Crystal record: InScAl2N4 (P-42m)

This crystal was modelled from InGaAl2N4 (P-42m; itself made from GaAl3N4 by substitution) by replacing Ga by Sc.

VASP relaxed the cell in PBE, with PBE PAW potentials (N, Al, Sc_sv, In_d), a 520 eV cutoff, Gaussian smearing of 0.02 eV. That geometry also served for the hybrid HSE06 (VASP) and SCAN (VASP). A copy was also relaxed with the machine-learned potential PET-OMat-S.

Computing times, on virtual CPUs of a shared server
Method | k-points | One run
PBE (VASP) | 6×6×6 | 75 s on 1 CPU
SCAN (VASP) | 6×6×6 | 2.8 min on 2 CPUs
HSE06 (VASP) | 3×3×3 | 5.3 min on 1 CPU
PET-OMat-S | n/a | under 1 s on 1 CPU
One run is the wall time to compute the 8-atom cell from scratch, at fixed geometry with those k-points, plus any analysis of its bands, orbitals and charges, which differs between methods.

The HSE06 k-mesh misses a band edge, which was reached by a step of 0.08 eV along the PBE bands.

Tetragonal, P-42m (No. 111), with a = 4.629 Å, c = 4.784 Å
N 4n (0.243, 0.243, 0.285)
Al 2f (0, 1/2, 1/2)
Sc 1a (0, 0, 0)
In 1d (1/2, 1/2, 0)

Sc has 4 N at 2.09 Å; Al has 4 N at 1.93 Å; In has 4 N at 2.17 Å.

At 0 K, PBE finds no imaginary vibration at the zone centre.

Property | Method and value
Band gap (eV) | PBE gives 2.23, HSE06 gives 3.42, SCAN gives 2.63
Formation energy (eV/atom) | PBE gives −1.000, PET-OMat-S gives −1.050
Volume per atom (Å³) | PBE gives 12.81, PET-OMat-S gives 12.84
Mean static permittivity | PBE gives 10.9
Bulk modulus (GPa) | PBE gives 158, PET-OMat-S gives 155
Harmonic-mean electron mass (m_e) | PBE gives 0.261
Long-wavelength refractive index | PBE gives 2.45
Shear modulus (GPa) | PBE gives 70, PET-OMat-S gives 74
Debye temperature from elasticity (K) | PBE gives 569, PET-OMat-S gives 585

In PBE the gap is indirect; the valence edge is mainly N p; the conduction edge is mainly N s and In s.